Relaxed structures: TaNb3N4

In TaNb3N4, one N atom in 12 (next to 6 Nb) was replaced by C, O or P. All runs used one cell of 24 atoms, in which the atoms and the lattice relaxed.

TaNb3N4 (Cm), relaxed in r2SCAN (VASP):
{"group": "Cm", "cell": {"a": 7.699, "b": 2.949, "c": 7.699, "beta": 96.86}, "sites": [["N", "2a", 0.1664, 0, 0.1646], ["N", "2a", 0.1675, 0.5, 0.6681], ["N", "2a", 0.4161, 0, 0.9172], ["N", "2a", 0.4166, 0.5, 0.4167], ["Nb", "2a", 0.2085, 0, 0.4585], ["Nb", "2a", 0.4585, 0, 0.209], ["Nb", "2a", 0.4586, 0.5, 0.708], ["Ta", "2a", 0.2078, 0.5, 0.9578]]}

TaNb3N4 (Cm), relaxed in PBEsol (VASP):
{"group": "Cm", "cell": {"a": 7.65, "b": 2.931, "c": 7.65, "beta": 96.82}, "sites": [["N", "2a", 0.1664, 0, 0.1651], ["N", "2a", 0.1675, 0.5, 0.6677], ["N", "2a", 0.4163, 0, 0.9171], ["N", "2a", 0.4166, 0.5, 0.4167], ["Nb", "2a", 0.2084, 0, 0.4584], ["Nb", "2a", 0.4585, 0, 0.2091], ["Nb", "2a", 0.4586, 0.5, 0.7079], ["Ta", "2a", 0.2078, 0.5, 0.9579]]}

C substituting for N (next to 6 Nb) in TaNb3N4 (Cm), 1 in 12, relaxed in r2SCAN (VASP):
24
Lattice="3.8502 -4.4356 0.0085 -3.8502 -4.4356 -0.0085 0.8967 0 -7.6506" pbc="T T T"
Ta 3.109 -5.914 -7.323
Ta -0.741 -4.436 -7.331
Ta 3.109 -2.958 -7.323
N 1.472 -7.39 -7.012
N 1.467 -4.436 -7.017
N 1.472 -1.481 -7.012
Nb 0.951 -5.915 -5.418
Nb -2.899 -4.436 -5.423
Nb 0.951 -2.956 -5.418
N 3.154 -5.915 -5.12
N -0.686 -4.436 -5.119
N 3.154 -2.957 -5.12
Nb -1.197 -5.916 -3.508
Nb 2.658 -4.436 -3.506
Nb -1.197 -2.956 -3.508
N 1.02 -5.907 -3.183
C -2.834 -4.436 -3.197
N 1.02 -2.964 -3.183
Nb 0.514 -7.393 -1.598
Nb 0.508 -4.436 -1.599
Nb 0.514 -1.478 -1.598
N -1.136 -5.917 -1.256
N -1.136 -2.954 -1.256
N 2.713 -4.436 -1.247

C substituting for N (next to 6 Nb) in TaNb3N4 (Cm), 1 in 12, relaxed in PBEsol (VASP):
24
Lattice="3.8252 -4.4084 0.0082 -3.8252 -4.4084 -0.0082 0.8912 0 -7.6001" pbc="T T T"
Ta 3.089 -5.877 -7.275
Ta -0.737 -4.408 -7.283
Ta 3.089 -2.939 -7.275
N 1.461 -7.345 -6.965
N 1.456 -4.408 -6.969
N 1.461 -1.472 -6.965
Nb 0.945 -5.879 -5.381
Nb -2.88 -4.408 -5.388
Nb 0.945 -2.938 -5.381
N 3.134 -5.878 -5.082
N -0.682 -4.408 -5.081
N 3.134 -2.938 -5.082
Nb -1.187 -5.88 -3.485
Nb 2.64 -4.408 -3.483
Nb -1.187 -2.937 -3.485
N 1.013 -5.873 -3.162
C -2.815 -4.408 -3.175
N 1.013 -2.944 -3.162
Nb 0.509 -7.347 -1.588
Nb 0.504 -4.408 -1.589
Nb 0.509 -1.47 -1.588
N -1.128 -5.879 -1.253
N -1.128 -2.937 -1.253
N 2.697 -4.408 -1.244

O substituting for N (next to 6 Nb) in TaNb3N4 (Cm), 1 in 12, relaxed in r2SCAN (VASP):
24
Lattice="3.8537 -4.4214 -0.0057 -3.8537 -4.4214 0.0057 0.9256 0 -7.6521" pbc="T T T"
Ta 3.136 -5.895 -7.333
Ta -0.716 -4.421 -7.328
Ta 3.136 -2.948 -7.333
N 1.492 -7.367 -7.023
N 1.494 -4.421 -7.02
N 1.492 -1.476 -7.023
Nb 0.977 -5.896 -5.418
Nb -2.875 -4.421 -5.432
Nb 0.977 -2.947 -5.418
N 3.189 -5.887 -5.108
N -0.672 -4.421 -5.111
N 3.189 -2.956 -5.108
Nb -1.164 -5.909 -3.511
Nb 2.651 -4.421 -3.512
Nb -1.164 -2.933 -3.511
N 1.029 -5.905 -3.191
O -2.821 -4.421 -3.184
N 1.029 -2.938 -3.191
Nb 0.505 -7.357 -1.585
Nb 0.51 -4.421 -1.601
Nb 0.505 -1.486 -1.585
N -1.136 -5.892 -1.261
N 2.72 -4.421 -1.263
N -1.136 -2.951 -1.261

O substituting for N (next to 6 Nb) in TaNb3N4 (Cm), 1 in 12, relaxed in PBEsol (VASP):
24
Lattice="3.8285 -4.3954 -0.0035 -3.8285 -4.3954 0.0035 0.9152 0 -7.6021" pbc="T T T"
Ta 3.112 -5.86 -7.284
Ta -0.716 -4.395 -7.282
Ta 3.112 -2.931 -7.284
N 1.477 -7.324 -6.976
N 1.479 -4.395 -6.973
N 1.477 -1.467 -6.976
Nb 0.968 -5.861 -5.382
Nb -2.86 -4.395 -5.396
Nb 0.968 -2.93 -5.382
N 3.164 -5.853 -5.072
N -0.671 -4.395 -5.076
N 3.164 -2.938 -5.072
Nb -1.159 -5.874 -3.488
Nb 2.634 -4.395 -3.487
Nb -1.159 -2.917 -3.488
N 1.021 -5.869 -3.169
O -2.804 -4.395 -3.165
N 1.021 -2.922 -3.169
Nb 0.501 -7.314 -1.577
Nb 0.506 -4.395 -1.591
Nb 0.501 -1.476 -1.577
N -1.127 -5.858 -1.256
N 2.703 -4.395 -1.257
N -1.127 -2.933 -1.256

P substituting for N (next to 6 Nb) in TaNb3N4 (Cm), 1 in 12, relaxed in r2SCAN (VASP):
24
Lattice="3.8974 -4.4819 0.0009 -3.8974 -4.4819 -0.0009 0.9229 0 -7.7542" pbc="T T T"
Ta 3.15 -5.968 -7.424
Ta -0.727 -4.482 -7.43
Ta 3.15 -2.996 -7.424
N 1.503 -7.46 -7.106
N 1.483 -4.482 -7.115
N 1.503 -1.504 -7.106
Nb -2.936 -4.482 -5.594
Nb 0.971 -5.979 -5.509
Nb 0.971 -2.985 -5.509
N 3.194 -5.96 -5.22
N -0.657 -4.482 -5.217
N 3.194 -3.004 -5.22
Nb -1.126 -6.061 -3.561
Nb 2.601 -4.482 -3.59
Nb -1.126 -2.903 -3.561
N 1.051 -5.969 -3.211
P -2.85 -4.482 -3.237
N 1.051 -2.995 -3.211
Nb 0.51 -4.482 -1.609
Nb 0.514 -7.403 -1.542
Nb 0.514 -1.561 -1.542
N -1.153 -5.991 -1.255
N -1.153 -2.973 -1.255
N 2.724 -4.482 -1.237

P substituting for N (next to 6 Nb) in TaNb3N4 (Cm), 1 in 12, relaxed in PBEsol (VASP):
24
Lattice="3.8725 -4.4532 0.0009 -3.8725 -4.4532 -0.0009 0.917 0 -7.703" pbc="T T T"
Ta 3.129 -5.93 -7.376
Ta -0.725 -4.453 -7.382
Ta 3.129 -2.977 -7.376
N 1.492 -7.41 -7.057
N 1.473 -4.453 -7.067
N 1.492 -1.496 -7.057
Nb -2.917 -4.453 -5.559
Nb 0.966 -5.942 -5.47
Nb 0.966 -2.965 -5.47
N 3.176 -5.919 -5.182
N -0.657 -4.453 -5.173
N 3.176 -2.987 -5.182
Nb 2.583 -4.453 -3.565
Nb -1.115 -6.024 -3.537
Nb -1.115 -2.883 -3.537
N 1.045 -5.935 -3.19
P -2.831 -4.453 -3.215
N 1.045 -2.971 -3.19
Nb 0.505 -4.453 -1.601
Nb 0.508 -7.354 -1.531
Nb 0.508 -1.552 -1.531
N -1.147 -5.949 -1.252
N -1.147 -2.957 -1.252
N 2.711 -4.453 -1.239
